Relaxed structures: Mg3Zn2O5

In Mg3Zn2O5, one Mg atom in 12 (site 2 of 2) was replaced by Cu, In or Sb. All runs used one cell of 40 atoms, in which the atoms and the lattice relaxed.

Cu substituting for Mg (site 2 of 2) in Mg3Zn2O5 (R-3m), 1 in 12, spin-polarized, relaxed in PBE:
{"group": "R-3m", "cell": {"a": 6.064, "c": 37.098}, "sites": [["Cu", "3a", 0, 0, 0], ["Mg", "6c", 0, 0, 0.4003], ["Mg", "9e", 0, 0.5, 0], ["Mg", "18h", 0.0009, 0.5004, 0.6009], ["O", "3b", 0, 0, 0.5], ["O", "6c", 0, 0, 0.0982], ["O", "6c", 0, 0, 0.3004], ["O", "9d", 0, 0.5, 0.5], ["O", "18h", 0.0005, 0.5002, 0.9016], ["O", "18h", 0.005, 0.5025, 0.2999], ["Zn", "6c", 0, 0, 0.2008], ["Zn", "18h", 0.0006, 0.5003, 0.7994]]}

In substituting for Mg (site 2 of 2) in Mg3Zn2O5 (R-3m), 1 in 12, relaxed in PBE:
{"group": "R-3m", "cell": {"a": 6.139, "c": 37.495}, "sites": [["In", "3a", 0, 0, 0], ["Mg", "6c", 0, 0, 0.4015], ["Mg", "9e", 0, 0.5, 0], ["Mg", "18h", 0.0045, 0.5022, 0.4014], ["O", "3b", 0, 0, 0.5], ["O", "6c", 0, 0, 0.0973], ["O", "6c", 0, 0, 0.3006], ["O", "9d", 0, 0.5, 0.5], ["O", "18h", 0.0001, 0.5, 0.902], ["O", "18h", 0.0078, 0.5039, 0.2999], ["Zn", "6c", 0, 0, 0.1996], ["Zn", "18h", 0.0003, 0.5001, 0.8001]]}

Sb substituting for Mg (site 2 of 2) in Mg3Zn2O5 (R-3m), 1 in 12, relaxed in PBE:
{"group": "R-3m", "cell": {"a": 6.179, "c": 37.616}, "sites": [["Mg", "6c", 0, 0, 0.4022], ["Mg", "9e", 0, 0.5, 0], ["Mg", "18h", 0.006, 0.503, 0.4022], ["O", "3b", 0, 0, 0.5], ["O", "6c", 0, 0, 0.0969], ["O", "6c", 0, 0, 0.3005], ["O", "9d", 0, 0.5, 0.5], ["O", "18h", 0.0012, 0.5006, 0.9015], ["O", "18h", 0.0179, 0.509, 0.299], ["Sb", "3a", 0, 0, 0], ["Zn", "6c", 0, 0, 0.1991], ["Zn", "18h", 0.0001, 0.5001, 0.8004]]}
